Computed properties of RuCoPdSi6 (I4mm)

This crystal was derived from RuCoNiSi6 (I4mm; itself made from NiSi2 by substitution) by replacing Ni by Pt, then replacing Pt by Pd.

The geometry is from PBEsol (GPAW, 650 eV cutoff) under symmetry constraints. Values from the machine-learned potential PET-OMat-S follow a separate relaxation.

Computing times, on virtual CPUs of a shared server
Method | k-points | One run
PBEsol (GPAW) | 9×9×9 | 4.1 min on 8 CPUs
PET-OMat-S | n/a | under 1 s on 1 CPU
One run is the wall time to compute the 9-atom cell from scratch, at fixed geometry with those k-points, plus any analysis of its bands, orbitals and charges, which differs between methods.

A machine-learned potential finds that this structure, once disturbed, distorts and gains at least 17 meV per atom. The density of states is a broadened average over interpolated bands, and can be 20% or more from the value at the Fermi level itself. The properties listed below are for a state with no moment on Co.

Tetragonal, I4mm (No. 107), with a = 3.813 Å, c = 17.785 Å
Si 4b (0, 1/2, 0.4203), 4b (0, 1/2, 0.2388), 4b (0, 1/2, 0.0911)
Co 2a (0, 0, 0.6674)
Pd 2a (0, 0, 0.3280)
Ru 2a (0, 0, 0.0042)

At 0 K, PET-OMat-S finds no imaginary vibration at the zone centre.

Formation energy (eV/atom): PBEsol gives −0.404, PET-OMat-S gives −0.335
Volume per atom (Å³): PBEsol gives 14.36, PET-OMat-S gives 14.71
Bulk modulus (GPa): PET-OMat-S gives 144
Density of states at E_F (states/eV per atom): PBEsol gives 0.39

It has no band gap in PBEsol.